Hexagonal MgZrAu2 from first principles

MgZrAu2 was built from MgScAu2 (P63/mmc) by replacing Sc by Zr.

Method
Structure relaxed by r2SCAN in our DFT code. Relaxed separately: PBEsol (our DFT code).

Computing times, on virtual CPUs of a shared AMD EPYC server
Method | k-points | One run
r2SCAN (our DFT code) | 9×9×4 | 49 s on 1 CPU
PBEsol (our DFT code) | 9×9×4 | 33 s on 1 CPU
v2-sregTM (VASP) | 9×9×4 | not given
r2SCAN+SOC (our DFT code) | 9×9×4 | 2.1 min on 8 CPUs
HSE06 (our DFT code) | 7×7×3 | 60 s on 4 CPUs
One run is the wall time to compute the 8-atom cell from scratch, at fixed geometry with those k-points, plus any analysis of its bands, orbitals and charges, which differs between methods.

The resistivity is only the part that phonons cause in a perfect, ordered crystal, by the Boltzmann equation with harmonic phonons and no thermal expansion. In tests, half of 74 compounds measured 1.1 to 2 times r2SCAN's value, or 1.2 to 2.1 times PBEsol's, in part from their defects. A quarter measured more, carbides often several times as much, and a few about a third less than was computed. Spin-orbit coupling is left out, and can matter with Au: in tests with Ta, W, Re, Ir and Pt, leaving it out put the resistivity 4 to 36% low. The mean over directions is the inverse of the mean conductivity, and is near a polycrystal's value.

Properties
Property | Method and value
Formation energy (eV/atom) | r2SCAN gives −0.599, PBEsol gives −0.579
Volume per atom (Å³) | r2SCAN gives 19.24, PBEsol gives 18.89
Resistivity from phonons at 300 K (mean over directions), in μΩ cm | r2SCAN gives 71.5, PBEsol gives 62.7
Bulk modulus (GPa) | PBEsol gives 128

It has no band gap in r2SCAN. It has none in HSE06 either.

Stability
At 0 K, r2SCAN finds no imaginary vibration in a supercell of 144 atoms.

Structure
The crystal is hexagonal (P63/mmc). Its primitive cell in JSON:
{"lattice_angstrom": [[4.5644, 0.0, 0.0], [-2.2822, 3.9529, 0.0], [0.0, 0.0, 8.5302]], "species": ["Mg", "Mg", "Zr", "Zr", "Au", "Au", "Au", "Au"], "fractional": [[0.0, 0.0, 0.0], [0.0, 0.0, 0.5], [0.3333, 0.6667, 0.25], [0.6667, 0.3333, 0.75], [0.3333, 0.6667, 0.5856], [0.6667, 0.3333, 0.4144], [0.6667, 0.3333, 0.0856], [0.3333, 0.6667, 0.9144]]}